Relaxed structures from a DFT study of Gd on Zr's site in PbZrO3 (Pbam)

They can include metastable forms and reference structures, such as a clean host or a free molecule. Learned potentials proposed many of the starting structures, and made any amorphous part.

A periodic cell (GdO48Pb16Zr15, charge +1), relaxed in r2SCAN:
80
Lattice="-5.9157 0 8.2202 5.9157 0 8.2202 0 11.8259 0" pbc="T T T"
O -0.02 8.883 1.616
O 0.299 2.439 1.935
Gd 1.331 4.459 1.999
Zr -1.461 7.482 2.061
O -0.12 6.061 2.576
O -0.415 11.438 2.652
Pb 1.265 1.555 4.002
Pb -1.754 4.502 3.991
O -1.389 1.835 4.097
Pb 1.664 7.278 4.125
O -1.584 8.313 4.097
O 1.293 9.957 4.148
O 1.728 3.997 4.196
Pb -1.007 10.38 4.465
O -2.826 5.946 5.6
O 0.075 0.016 5.745
O -2.615 11.453 5.686
O 3.034 5.871 5.835
O 0.085 6.037 5.932
Zr -1.493 1.528 6.112
O 3.081 11.758 6.063
Zr 1.426 4.446 6.167
Zr -1.456 7.391 6.191
Zr -4.39 10.353 6.157
Zr 1.644 10.375 6.217
O -0.296 9.166 6.323
O 0.101 2.866 6.389
O -2.863 2.997 6.396
O -3.271 8.623 6.375
O 2.78 8.714 6.434
O 3.068 3.005 6.549
Pb 4.14 4.353 8.148
O -4.031 4.902 8.08
O -1.256 1.121 8.188
Pb -4.682 1.458 8.195
Pb 1.238 1.498 8.244
Pb -1.738 4.366 8.206
O 1.795 4.809 8.226
O -1.727 7.12 8.183
O 4.196 7.059 8.243
Pb -4.234 7.436 8.224
Pb 4.672 10.283 8.234
O 1.159 10.718 8.199
O -4.665 10.77 8.219
O 4.77 1.091 8.252
Pb 1.763 7.435 8.264
Pb -1.234 10.311 8.286
O 2.856 8.888 9.911
O 3.208 3.138 10.02
O -2.616 3.19 10.036
O -0.099 8.951 9.962
O 0.265 2.742 10.091
O -3.032 8.868 10.065
Zr -1.594 1.424 10.249
Zr 4.329 1.43 10.302
Zr 1.426 4.469 10.271
Zr -1.424 7.397 10.301
Zr -4.418 10.288 10.293
Zr 1.496 10.35 10.281
O -3.236 0.186 10.401
O 2.685 0.195 10.377
O -0.062 5.848 10.378
O -0.151 11.752 10.602
O -2.968 6.034 10.701
O 2.922 6.02 10.677
Pb 1.178 1.481 12.127
Pb -1.802 4.41 12.175
O -1.426 1.799 12.324
O 1.644 4.087 12.293
O -1.449 7.788 12.344
O 1.259 9.995 12.321
Pb -1.172 10.316 12.423
Pb 1.617 7.381 12.462
O 0.136 0.096 14.059
O 0.187 6.086 14.222
Zr 1.433 4.421 14.334
Zr -1.48 1.492 14.381
Zr -1.424 7.36 14.382
O -0.207 9.082 14.607
O 0.062 2.979 14.656

A periodic cell (GdO96Pb32Zr31, charge -1), relaxed in r2SCAN:
160
Lattice="0 11.8259 -8.2202 0 -11.8259 -8.2202 -11.8314 0 -8.2202" pbc="T T T"
O -8.906 0.019 -22.487
O -10.502 -1.837 -20.556
Pb -10.683 1.488 -20.627
O -10.103 3.969 -20.457
O -5.91 0.002 -18.877
O -11.822 -5.901 -18.689
O -8.861 -0.013 -18.631
Zr -10.404 -7.377 -18.527
Zr -10.3 -1.46 -18.511
Zr -7.455 1.468 -18.5
Zr -10.407 4.442 -18.489
O -9.076 -3.106 -18.274
O -6.113 -2.807 -18.273
O -5.721 2.818 -18.26
O -11.65 -8.986 -18.247
O -11.661 2.831 -18.215
O -8.682 3.072 -18.162
O -9.96 -6.933 -16.568
Pb -10.62 -10.347 -16.464
Pb -7.643 -7.446 -16.484
O -7.697 -4.742 -16.452
Pb -10.086 -4.371 -16.472
Pb -7.133 -1.527 -16.458
O -4.735 -1.133 -16.45
O -1.203 1.098 -16.463
Pb -10.08 7.449 -16.453
O -10.657 -1.146 -16.449
O -7.073 1.118 -16.443
Pb -10.61 1.525 -16.446
Pb -4.702 1.52 -16.449
Pb -7.644 4.388 -16.436
O -10.03 4.805 -16.435
O -7.692 7.069 -16.446
O -8.567 -8.727 -14.707
O -11.632 2.826 -14.651
O -8.669 3.094 -14.651
O -2.762 3.099 -14.654
O -11.626 -9.23 -14.608
O -9.07 -3.088 -14.613
O -3.153 -3.108 -14.632
O -6.113 -2.789 -14.644
O -5.718 2.82 -14.644
O -9.07 8.727 -14.636
Gd -10.449 -7.374 -14.421
Zr -4.485 -7.384 -14.397
Zr -7.324 -4.443 -14.382
Zr -10.301 -1.462 -14.393
Zr -4.391 -1.477 -14.389
Zr -7.444 1.462 -14.392
Zr -1.549 1.454 -14.397
Zr -10.4 4.448 -14.397
Zr -4.494 4.45 -14.386
Zr -7.333 7.389 -14.397
Zr -10.308 10.35 -14.385
O -5.877 -5.891 -14.263
O -8.875 0.007 -14.248
O -2.975 -0.024 -14.227
O -5.916 5.914 -14.248
O -2.949 -5.922 -14.008
O -0.069 -0.1 -14.013
O -11.814 0.033 -14.008
O -5.908 0.006 -14.011
O -8.863 5.918 -14.006
O -2.971 5.923 -13.993
O -8.804 -5.85 -13.91
Pb -10.063 -4.462 -12.375
O -10.175 4.058 -12.358
Pb -7.704 4.448 -12.356
Pb -1.798 4.497 -12.355
Pb -10.029 7.384 -12.351
Pb -4.762 -10.351 -12.341
O -7.261 -10.012 -12.335
O -4.271 -7.747 -12.335
Pb -7.733 -7.382 -12.349
Pb -1.79 -7.372 -12.345
Pb -4.111 -4.443 -12.338
O -1.633 -4.084 -12.34
O -7.466 -4.019 -12.325
O -4.597 -1.853 -12.334
O -10.511 -1.811 -12.337
Pb -7.084 -1.472 -12.342
Pb -1.175 -1.459 -12.326
Pb -10.663 1.462 -12.344
Pb -4.753 1.456 -12.34
O -7.238 1.829 -12.343
O -1.341 1.813 -12.335
O -4.288 4.069 -12.343
Pb -4.143 7.401 -12.329
O -7.527 7.781 -12.347
O -4.583 9.987 -12.336
Pb -7.071 10.356 -12.324
O -8.864 -5.904 -10.658
O -2.945 -5.921 -10.654
O -11.819 0.02 -10.657
O -5.907 0.001 -10.677
O -8.847 5.922 -10.744
O -2.947 5.908 -10.685
O -0.017 -0.016 -10.639
O -0.007 5.915 -10.47
O -5.893 -5.892 -10.411
O -8.865 -0.007 -10.434
O -2.966 0.008 -10.429
O -5.899 5.925 -10.44
Zr -1.53 -10.358 -10.287
Zr -4.498 -7.374 -10.292
Zr -7.339 -4.439 -10.297
Zr -1.417 -4.444 -10.285
Zr -10.295 -1.469 -10.291
Zr -4.383 -1.465 -10.285
Zr -7.446 1.462 -10.291
Zr -1.531 1.472 -10.289
Zr -4.487 4.441 -10.293
Zr -7.336 7.379 -10.295
Zr -1.426 7.393 -10.289
Zr -4.377 10.365 -10.285
O -5.715 2.813 -10.054
O -8.67 3.092 -10.061
O -2.76 -8.723 -10.017
O -9.046 -3.07 -10.019
O -3.151 -3.097 -10.043
O -6.1 -2.808 -10.008
O -0.19 -2.821 -10.036
O -2.77 3.095 -10.027
O -3.163 8.728 -10.015
O -0.193 9.015 -10.044
Pb -1.779 -7.439 -8.254
O -4.12 -7.044 -8.227
O -1.778 -4.774 -8.226
Pb -4.187 -4.373 -8.243
Pb -7.138 -1.535 -8.236
Pb -1.221 -1.505 -8.247
O -10.665 -1.138 -8.228
O -4.737 -1.113 -8.23
O -7.06 1.118 -8.241
O -1.185 1.129 -8.222
Pb -4.679 1.524 -8.246
Pb -1.734 4.38 -8.235
O -4.129 4.777 -8.235
O -1.784 7.044 -8.234
Pb -4.175 7.439 -8.22
Pb -1.221 10.289 -8.209
O -3.198 -3.087 -6.438
O -6.113 -2.806 -6.426
O -0.236 -2.743 -6.392
O -5.668 2.78 -6.395
O -2.742 3.112 -6.418
O -0.173 8.968 -6.437
Zr -1.454 -4.392 -6.163
Zr -4.39 -1.45 -6.174
Zr -7.438 1.456 -6.184
Zr -1.527 1.475 -6.171
Zr -1.421 7.37 -6.172
O -2.953 0.008 -6.017
O -0.002 5.9 -6.011
O -0.046 -5.748 -5.83
O -5.913 -0.008 -5.776
O -1.708 -4 -4.097
Pb -1.168 -1.442 -4.126
O -1.322 1.851 -4.117
O -2.955 0.004 -2.233

A periodic cell (GdO96Pb32Zr31, charge +1), relaxed in r2SCAN:
160
Lattice="0 11.8259 -8.2202 0 -11.8259 -8.2202 -11.8314 0 -8.2202" pbc="T T T"
O -9.029 0.128 -22.527
Pb -10.669 1.557 -20.658
O -10.504 -1.789 -20.534
O -10.129 3.964 -20.473
O -5.809 0.049 -18.84
O -11.801 6.008 -18.757
O -11.759 -5.87 -18.71
O -8.8 -0.052 -18.594
Zr -10.292 -1.437 -18.483
Zr -7.433 1.483 -18.518
Zr -10.418 4.454 -18.496
O -9.077 -3.109 -18.262
O -6.12 -2.778 -18.302
O -11.693 2.861 -18.251
O -5.799 2.891 -18.195
O -8.728 3.044 -18.177
O -9.99 -6.97 -16.57
Pb -7.657 -7.446 -16.472
O -7.671 -4.754 -16.459
Pb -10.087 -4.365 -16.479
Pb -7.113 -1.533 -16.466
O -4.644 -1.135 -16.488
O -1.231 1.089 -16.49
Pb -10.561 1.522 -16.507
Pb -7.637 4.363 -16.483
Pb -10.597 -10.377 -16.406
O -10.657 -1.054 -16.411
O -7.1 1.135 -16.434
Pb -4.742 1.543 -16.443
O -10.078 4.776 -16.438
O -7.691 7.033 -16.44
Pb -10.056 7.411 -16.384
O -6.024 -2.863 -14.73
O -8.554 -8.665 -14.646
O -3.078 -3.055 -14.627
O -8.974 -2.982 -14.643
O -5.688 2.792 -14.604
O -8.631 3.138 -14.636
O -2.719 3.147 -14.631
O -9.006 8.78 -14.65
O -11.587 -9.281 -14.55
O -11.541 2.664 -14.547
Zr -4.493 -7.364 -14.406
Gd -10.499 -7.331 -14.428
Zr -7.335 -4.436 -14.366
Zr -10.328 -1.53 -14.384
Zr -4.396 -1.486 -14.401
Zr -7.497 1.432 -14.399
Zr -1.57 1.446 -14.399
Zr -10.406 4.423 -14.404
Zr -4.483 4.457 -14.379
Zr -7.338 7.384 -14.394
Zr -10.308 10.339 -14.352
O -5.935 -5.942 -14.286
O -9.088 0.139 -14.227
O -3.082 0.067 -14.215
O -5.932 5.891 -14.203
O -0.173 -0.196 -14.112
O -2.977 -5.894 -14.042
O -6 -0.062 -14.044
O -8.924 5.946 -14.019
O -8.87 -5.797 -13.933
O -2.985 6.005 -13.919
Pb -4.756 -10.346 -12.493
Pb -7.756 -7.411 -12.436
Pb -1.773 -7.349 -12.402
Pb -10.595 1.531 -12.409
Pb -4.753 1.472 -12.425
O -7.277 1.824 -12.361
O -10.155 4.035 -12.362
Pb -7.692 4.42 -12.409
Pb -1.743 4.523 -12.414
O -4.651 9.959 -12.361
O -7.285 -10.017 -12.342
O -4.278 -7.724 -12.345
Pb -10.169 -4.535 -12.318
Pb -4.122 -4.429 -12.269
O -1.613 -4.098 -12.326
O -7.37 -4.029 -12.326
O -10.542 -1.887 -12.301
O -4.626 -1.868 -12.337
Pb -7.071 -1.483 -12.291
Pb -1.179 -1.409 -12.265
O -1.345 1.722 -12.336
O -4.283 4.069 -12.346
Pb -4.299 7.339 -12.273
Pb -10.034 7.36 -12.294
O -7.5 7.782 -12.344
Pb -7.079 10.35 -12.253
O -2.865 5.957 -10.824
O -8.856 -5.92 -10.661
O -11.761 0.012 -10.726
O -5.904 0.007 -10.687
O -8.825 5.906 -10.734
O -2.891 -5.976 -10.6
O -0.023 -0.028 -10.573
O -5.793 6.009 -10.473
O -5.836 -5.852 -10.397
O -8.831 -0.014 -10.426
O -2.952 -0.006 -10.412
Zr -4.505 -7.387 -10.309
Zr -7.336 -4.463 -10.305
Zr -1.396 -4.459 -10.273
Zr -4.387 -1.45 -10.281
Zr -7.422 1.487 -10.296
Zr -1.525 1.481 -10.277
Zr -10.394 4.428 -10.31
Zr -4.463 4.416 -10.306
Zr -7.332 7.361 -10.281
Zr -4.361 10.333 -10.315
Zr -10.198 -1.472 -10.228
Zr -1.474 7.408 -10.235
O -3.158 -3.117 -10.06
O -11.686 2.813 -10.082
O -5.742 2.872 -10.083
O -8.702 3.07 -10.058
O -0.285 9.147 -10.114
O -2.849 -8.847 -10.003
O -9.041 -3.099 -10.007
O -6.103 -2.812 -9.972
O -0.162 -2.838 -9.993
O -2.779 3.099 -10.007
O -3.243 8.637 -10.027
Pb -1.814 -7.434 -8.301
Pb -4.218 -4.362 -8.269
Pb -1.221 -1.508 -8.262
O -1.731 7.07 -8.251
O -4.114 -7.053 -8.216
O -1.739 -4.812 -8.209
Pb -7.131 -1.552 -8.217
O -10.65 -1.13 -8.232
O -4.754 -1.072 -8.239
O -1.167 1.144 -8.18
O -7.073 1.181 -8.242
Pb -4.665 1.486 -8.233
Pb -1.73 4.367 -8.22
O -4.101 4.806 -8.249
Pb -4.233 7.448 -8.15
Pb -1.214 10.328 -8.075
O -0.072 -2.905 -6.584
O -3.118 -2.988 -6.547
O -6.057 -2.87 -6.498
O -0.076 8.881 -6.451
O -2.711 3.135 -6.405
O -5.632 2.744 -6.348
Zr -1.477 -4.332 -6.194
Zr -4.411 -1.461 -6.179
Zr -7.467 1.451 -6.197
Zr -1.573 1.453 -6.147
Zr -1.412 7.373 -6.146
O -3.156 0.161 -6.034
O -0.067 5.809 -6
O -6.008 -0.052 -5.796
O -0.144 -5.756 -5.645
O -0.336 -0.29 -5.55
O -1.617 -3.516 -4.13
O -1.357 1.9 -4.123
Pb -0.991 -1.463 -3.781
O -2.616 -0.351 -2.571
Zr -1.492 1.506 -2.102

A periodic cell (GdO48Pb16Zr15, charge +1), relaxed in r2SCAN:
80
Lattice="-5.9157 0 8.2202 5.9157 0 8.2202 0 11.8259 0" pbc="T T T"
O 0.112 2.679 1.79
O -0.316 9.127 1.817
Gd 1.362 4.46 2.092
Zr -1.437 7.426 2.087
O 0.076 11.761 2.569
O 0.339 6.465 2.7
Pb 1.994 7.43 3.816
Pb -1.329 10.397 4.026
O -1.358 1.786 4.124
O -1.747 7.808 4.131
O 1.417 9.519 4.143
Pb 1.193 1.461 4.155
O 1.741 3.967 4.238
Pb -1.819 4.458 4.275
O 2.622 6.273 5.601
O -0.013 11.733 5.749
O -3.037 5.94 5.763
O 2.874 0.04 5.939
O -2.982 0.011 6.01
O -0.183 5.776 6.034
Zr -1.436 7.39 6.15
Zr -1.53 1.438 6.16
Zr 4.355 1.435 6.179
Zr 1.364 4.456 6.164
Zr 1.512 10.307 6.174
Zr -4.396 10.354 6.154
O 0.213 2.784 6.427
O -2.746 3.102 6.367
O 3.255 3.208 6.419
O -3.112 8.76 6.435
O -0.104 8.896 6.484
O 2.929 8.884 6.595
O -4.134 4.849 8.129
O -1.176 1.073 8.217
O 4.713 1.073 8.211
Pb -4.717 1.532 8.204
Pb -1.777 4.349 8.198
O 1.867 4.811 8.189
O 4.206 6.997 8.234
O -1.791 7.079 8.23
Pb 1.751 7.428 8.175
Pb -4.19 7.451 8.155
Pb -1.224 10.297 8.172
Pb 4.612 10.302 8.173
O -4.673 10.642 8.242
O 1.189 10.67 8.211
Pb 1.212 1.525 8.276
Pb 4.185 4.335 8.265
O 0.148 2.874 9.991
O 3.05 2.946 9.961
O -2.756 3.035 9.999
O -3.257 8.588 10.127
O 2.711 8.648 10.068
O -0.251 9.09 10.071
Zr -1.312 7.354 10.215
Zr -4.433 10.348 10.238
Zr -1.532 1.446 10.265
Zr 4.388 1.456 10.299
Zr 1.477 4.418 10.273
Zr 1.528 10.363 10.268
O 0.158 6 10.362
O 3.11 11.635 10.424
O -2.897 11.711 10.486
O 0.092 0.054 10.632
O 3.136 5.794 10.623
O -2.814 5.954 10.782
Pb -1.197 10.379 12.237
O -1.328 1.812 12.333
O 1.624 4.074 12.312
Pb 1.788 7.429 12.286
O -1.646 7.862 12.313
O 1.37 9.98 12.327
Pb 1.157 1.49 12.417
Pb -1.792 4.319 12.375
O -0.025 11.801 14.05
O -0.199 5.8 14.218
Zr 1.354 4.473 14.376
Zr -1.44 7.436 14.391
O 0.219 2.76 14.592
O -0.11 8.923 14.624

A periodic cell (GdO96Pb32Zr31, charge +1), relaxed in r2SCAN:
160
Lattice="0 11.8259 -8.2202 0 -11.8259 -8.2202 -11.8314 0 -8.2202" pbc="T T T"
O -8.856 -0.017 -22.47
O -10.462 -1.846 -20.559
Pb -10.66 1.445 -20.573
O -10.103 3.941 -20.444
O -5.927 -0.017 -18.868
O -11.829 -0.028 -18.848
O -8.887 0.03 -18.637
Zr -10.408 -7.391 -18.516
Zr -10.284 -1.476 -18.523
Zr -7.442 1.473 -18.483
Zr -10.441 4.453 -18.501
O -9.035 -3.097 -18.282
O -6.098 -2.826 -18.286
O -8.585 3.198 -18.258
O -11.624 2.805 -18.222
O -5.687 2.777 -18.246
Pb -7.666 -7.488 -16.475
O -9.99 -6.955 -16.534
Pb -10.083 -4.397 -16.534
Pb -7.113 -1.515 -16.49
O -1.172 1.041 -16.47
Pb -10.599 1.537 -16.461
O -9.996 4.779 -16.465
O -7.7 6.956 -16.473
Pb -10.091 7.44 -16.461
Pb -10.624 -10.332 -16.411
O -7.677 -4.741 -16.449
O -10.592 -1.192 -16.426
O -4.735 -1.159 -16.444
O -7.108 1.113 -16.432
Pb -4.679 1.531 -16.4
Pb -7.587 4.359 -16.382
O -11.702 -9.144 -14.655
O -11.628 2.804 -14.665
O -2.836 2.985 -14.72
O -9.047 8.703 -14.658
O -8.6 -8.721 -14.63
O -3.173 -3.159 -14.602
O -6.136 -2.771 -14.618
O -5.742 2.83 -14.623
O -8.697 3.038 -14.629
O -9.155 -3.217 -14.544
Gd -10.465 -7.356 -14.367
Zr -7.226 -4.473 -14.445
Zr -10.34 -1.477 -14.426
Zr -4.37 -1.485 -14.376
Zr -7.448 1.436 -14.376
Zr -1.533 1.438 -14.38
Zr -10.383 4.428 -14.406
Zr -4.458 4.424 -14.364
Zr -7.316 7.356 -14.416
Zr -10.277 10.34 -14.385
O -5.824 -5.892 -14.255
O -5.847 5.93 -14.26
O -8.837 -0.089 -14.163
O -2.905 -0.099 -14.242
O -11.797 5.901 -14.247
O -2.914 -5.969 -13.984
O -0.006 -0.074 -14.019
O -5.874 0.008 -14.015
O -2.817 5.832 -14.031
O -8.827 5.877 -14.015
O -8.75 -5.855 -13.885
O -11.738 -0.019 -13.875
O -11.499 -5.368 -13.737
Pb -9.831 -4.391 -12.626
Pb -4.072 -4.448 -12.365
Pb -1.156 -1.484 -12.37
Pb -7.104 -1.445 -12.388
O -10.182 4.08 -12.354
Pb -10.018 7.355 -12.377
O -7.509 7.74 -12.364
Pb -4.735 -10.368 -12.296
O -7.242 -10.001 -12.327
O -4.274 -7.762 -12.31
Pb -7.713 -7.518 -12.337
Pb -1.781 -7.394 -12.284
O -1.639 -4.104 -12.323
O -7.541 -3.974 -12.345
O -10.422 -2.303 -12.296
O -4.565 -1.861 -12.325
Pb -10.615 1.471 -12.274
Pb -4.755 1.458 -12.303
O -7.23 1.798 -12.327
O -1.335 1.777 -12.323
O -4.254 4.055 -12.325
Pb -7.705 4.428 -12.323
Pb -4.141 7.39 -12.325
O -4.571 9.956 -12.332
Pb -7.064 10.337 -12.336
Pb -1.805 4.441 -12.178
O -9.194 -5.576 -10.856
O -11.81 -0.077 -10.743
O -8.867 5.923 -10.707
O -2.993 5.907 -10.659
O -2.975 -5.913 -10.599
O -5.926 -0.041 -10.628
O -0.011 -5.945 -10.46
O -8.92 -0.011 -10.507
O -6.045 -5.999 -10.415
O -2.97 0.007 -10.408
O -0.159 5.788 -10.404
O -5.926 5.884 -10.427
Zr -4.53 -7.371 -10.278
Zr -1.403 -4.457 -10.259
Zr -7.344 -4.403 -10.279
Zr -4.374 -1.485 -10.282
Zr -7.467 1.423 -10.286
Zr -1.524 1.436 -10.273
Zr -4.507 4.429 -10.262
Zr -7.329 7.371 -10.314
Zr -1.432 7.386 -10.268
Zr -4.378 10.347 -10.273
Zr -10.314 -1.527 -10.247
O -5.703 2.772 -10.063
O -8.662 3.086 -10.054
O -2.716 3.114 -10.065
O -2.744 -8.754 -10.011
O -3.09 -3.08 -9.984
O -6.038 -2.895 -9.985
O -0.142 -2.852 -10.038
O -11.613 2.775 -10.04
O -3.15 8.726 -9.986
O -0.129 8.917 -9.941
O -8.917 -2.962 -9.847
Pb -1.266 -1.547 -8.29
Pb -1.802 -7.498 -8.237
O -4.131 -7.068 -8.223
O -1.663 -4.768 -8.172
Pb -4.145 -4.4 -8.221
Pb -7.153 -1.55 -8.242
O -10.65 -1.144 -8.225
O -4.693 -1.135 -8.218
O -7.09 1.138 -8.23
O -1.142 1.081 -8.203
Pb -4.699 1.502 -8.242
Pb -1.709 4.393 -8.228
O -4.117 4.731 -8.22
O -1.802 7.011 -8.207
Pb -4.16 7.415 -8.222
Pb -1.225 10.276 -8.17
O -3.162 -3.129 -6.391
O -6.095 -2.834 -6.448
O -0.303 -2.676 -6.388
O -5.695 2.789 -6.391
O -2.756 3.038 -6.394
O -0.179 8.975 -6.392
Zr -4.386 -1.47 -6.18
Zr -7.427 1.449 -6.174
Zr -1.497 1.467 -6.152
Zr -4.453 4.398 -6.159
Zr -1.407 7.342 -6.157
Zr -1.428 -4.381 -6.107
O -2.857 -0.09 -5.968
O -5.876 -0.007 -5.776
Pb -1.318 -1.413 -4.161
O -1.747 -4.004 -4.065
O -1.308 1.834 -4.106
O -2.942 -0.022 -2.272
Zr -1.512 1.438 -2.061

A periodic cell (GdO48Pb16Zr15, charge +1), relaxed in r2SCAN:
80
Lattice="-5.9157 0 8.2202 5.9157 0 8.2202 0 11.8259 0" pbc="T T T"
O -0.071 2.738 1.488
O -0.534 9.297 1.527
Gd 1.31 4.417 2.076
O 0.199 6.38 2.141
O 0.025 0.021 2.515
Pb 1.649 7.384 3.907
Pb -1.264 10.436 4.049
O -1.422 1.821 4.115
O -1.507 7.791 4.091
O 1.311 9.934 4.124
O 1.74 4.019 4.246
Pb 1.234 1.471 4.303
Pb -1.809 4.496 4.263
O -2.968 5.934 5.751
O -0.107 11.744 5.817
O 2.919 5.982 5.867
O -3.079 0.112 5.986
O 2.668 0.262 5.963
O -0.098 5.804 6.038
Zr -4.315 10.341 6.111
Zr 4.346 1.448 6.173
Zr -1.551 1.479 6.175
Zr 1.405 4.46 6.223
Zr -1.409 7.407 6.151
Zr 1.501 10.381 6.169
O -2.991 8.841 6.348
O 0.248 2.734 6.353
O -2.742 3.145 6.414
O 0.019 8.874 6.481
O 3.188 3.097 6.586
O 3.245 9.303 6.715
Pb 4.884 10.329 7.875
O -4.095 4.868 8.134
O 4.505 0.609 8.245
O -1.201 1.133 8.225
Pb 1.247 1.485 8.235
O -1.744 7.118 8.241
O 4.037 7.06 8.226
Pb -4.233 7.397 8.221
Pb -1.232 10.298 8.187
O -4.69 10.702 8.211
O 1.157 10.742 8.239
Pb -4.575 1.538 8.254
Pb -1.793 4.404 8.272
Pb 4.16 4.367 8.307
O 1.722 4.826 8.276
Pb 1.629 7.352 8.307
O -2.89 2.927 9.886
O 3.003 2.958 9.962
O -0.34 9.132 10.08
O 0.092 2.881 10.176
Zr 4.406 7.444 10.243
O -3.331 8.627 10.173
O 2.552 8.61 10.166
Zr 4.36 1.416 10.32
Zr -1.551 1.46 10.278
Zr 1.424 4.428 10.308
Zr -1.449 7.383 10.297
Zr -4.43 10.407 10.281
Zr 1.479 10.372 10.278
O 0.175 6.103 10.42
O -2.917 11.718 10.389
O 0.023 0.051 10.643
O 2.944 11.734 10.586
O 3.055 5.846 10.662
O -2.799 5.854 10.717
Pb 1.185 1.532 12.245
Pb -1.256 10.327 12.226
Pb 1.719 7.395 12.254
O -1.407 1.731 12.384
O 1.667 4.041 12.352
Pb -1.847 4.491 12.411
O -1.563 7.81 12.394
O 1.221 9.985 12.354
O -0.262 11.541 14.224
O -0.053 5.882 14.261
Zr 1.39 4.434 14.403
Zr -1.438 7.351 14.414
O 0.179 2.735 14.691
O 0.014 8.838 14.831

A periodic cell (GdO96Pb32Zr31, charge +1), relaxed in r2SCAN:
160
Lattice="0 11.8259 -8.2202 0 -11.8259 -8.2202 -11.8314 0 -8.2202" pbc="T T T"
Zr -10.322 -1.43 -22.605
O -8.827 -0.095 -22.453
O -11.813 0.011 -22.147
O -10.587 -1.89 -20.577
Pb -10.588 1.403 -20.384
O -10.097 3.99 -20.442
O -5.986 -0.057 -18.845
O -9.004 0.077 -18.684
Zr -10.428 -7.389 -18.499
Zr -10.326 -1.516 -18.52
Zr -4.381 -1.423 -18.479
Zr -7.475 1.45 -18.48
Zr -10.412 4.438 -18.473
O -9.027 -3.069 -18.329
O -11.596 2.757 -18.282
O -5.688 2.769 -18.318
O -11.676 -9.061 -18.154
O -5.952 -2.912 -18.208
O -8.672 3.084 -18.154
Pb -10.42 -10.282 -16.458
O -10.015 -6.906 -16.536
Pb -10.103 -4.445 -16.459
Pb -7.117 -1.534 -16.479
O -10.649 -1.168 -16.461
Pb -10.102 7.458 -16.503
Pb -7.689 -7.461 -16.439
O -7.716 -4.701 -16.444
O -4.767 -1.067 -16.411
O -1.433 0.595 -16.429
O -7.106 1.122 -16.433
Pb -10.605 1.512 -16.414
Pb -4.664 1.522 -16.443
Pb -7.669 4.374 -16.409
O -10.077 4.762 -16.413
O -7.672 7.079 -16.421
O -8.768 -8.928 -14.865
O -0.464 -2.631 -14.926
O -2.84 3.006 -14.696
O -6.206 -2.724 -14.625
O -5.793 2.87 -14.624
O -8.753 3.034 -14.646
O -9.19 8.663 -14.562
O -9.157 -3.177 -14.499
O -3.304 -3.224 -14.542
O -11.641 2.821 -14.511
Zr -7.427 -10.37 -14.359
Gd -10.487 -7.451 -14.387
Zr -4.486 -7.416 -14.354
Zr -7.322 -4.463 -14.382
Zr -10.309 -1.463 -14.411
Zr -4.404 -1.474 -14.385
Zr -1.53 1.398 -14.362
Zr -7.448 1.473 -14.378
Zr -4.494 4.419 -14.396
Zr -10.402 4.485 -14.381
Zr -7.361 7.376 -14.393
O -5.718 -5.75 -14.338
O -8.869 -0.024 -14.249
O -11.752 6.037 -14.245
O -5.846 5.985 -14.204
O -11.712 -5.611 -14.113
O -2.981 -0.073 -14.078
O -11.801 0.048 -14.082
O -2.861 -5.976 -14.019
O -5.904 0.02 -13.961
O -8.815 5.848 -13.979
O -2.918 5.893 -14.012
O -8.733 -5.949 -13.945
Pb -10.096 -4.479 -12.517
Pb -10.647 1.575 -12.509
Pb -4.22 7.335 -12.502
Pb -4.173 -4.393 -12.38
O -1.56 -4.071 -12.364
Pb -7.085 -1.504 -12.401
Pb -7.093 10.339 -12.39
O -7.357 -10.011 -12.32
O -4.248 -7.74 -12.312
Pb -1.788 -7.299 -12.309
O -7.377 -4.095 -12.324
O -4.651 -1.896 -12.321
O -10.558 -1.807 -12.345
Pb -1.239 -1.426 -12.324
Pb -4.729 1.405 -12.321
O -7.295 1.833 -12.319
O -1.384 1.868 -12.345
O -10.197 4.027 -12.324
O -4.249 4.113 -12.321
Pb -1.851 4.39 -12.255
Pb -7.686 4.48 -12.295
Pb -10.052 7.389 -12.341
O -7.511 7.746 -12.328
O -4.524 9.962 -12.278
Pb -4.723 -10.356 -12.194
Pb -7.738 -7.356 -12.229
O -5.922 -0.016 -10.675
O -0.06 -0.014 -10.666
O -8.864 5.891 -10.689
O -8.852 -5.932 -10.595
O -2.917 -5.948 -10.64
O -3.057 6.062 -10.612
O -3.188 -11.601 -10.525
O -0.006 -5.925 -10.46
O -5.9 -5.931 -10.379
Zr -10.22 -1.481 -10.361
O -8.9 0.032 -10.402
O -3.007 0.045 -10.444
O -5.979 5.85 -10.42
O -0.064 5.872 -10.41
Zr -4.482 -7.37 -10.253
Zr -7.33 -4.442 -10.284
Zr -1.429 -4.44 -10.287
Zr -4.405 -1.483 -10.27
Zr -7.432 1.458 -10.29
Zr -1.551 1.48 -10.279
Zr -4.514 4.458 -10.266
Zr -1.437 7.343 -10.275
Zr -7.329 7.386 -10.286
O -3.132 -3.086 -10.079
O -2.699 3.203 -10.099
O -8.979 -3.049 -10.027
O -6.056 -2.847 -9.958
O -0.185 -2.822 -10.032
O -5.714 2.811 -10.023
O -8.716 3.051 -9.952
O -2.746 -8.771 -9.893
O -0.005 8.841 -9.86
O -2.688 9.263 -9.642
Pb -1.012 10.314 -8.553
Pb -4.194 -4.395 -8.252
Pb -1.73 -7.487 -8.187
O -4.164 -7.024 -8.208
O -1.756 -4.676 -8.211
Pb -7.159 -1.536 -8.234
Pb -1.23 -1.531 -8.247
O -10.608 -1.139 -8.237
O -4.727 -1.128 -8.204
O -7.043 1.06 -8.221
O -1.215 1.191 -8.221
Pb -4.719 1.497 -8.216
Pb -1.743 4.41 -8.184
O -4.111 4.773 -8.21
O -1.837 6.964 -8.221
Pb -4.237 7.332 -8.148
O -0.039 -9.115 -6.77
O -3.263 -3.149 -6.35
O -0.309 -2.687 -6.354
O -5.796 2.87 -6.413
O -2.811 3.063 -6.392
O -6.176 -2.765 -6.343
Zr -1.559 1.466 -6.174
Zr -1.462 7.392 -6.187
Zr -1.456 -4.415 -6.15
Zr -4.402 -1.455 -6.146
O -2.913 -0.053 -6
O -5.893 -0.004 -5.737
Pb -1.232 -1.46 -4.257
O -1.672 -3.979 -4.05
O -1.316 1.732 -4.073
O -0.212 -0.269 -2.233
Zr -1.534 1.435 -2.068
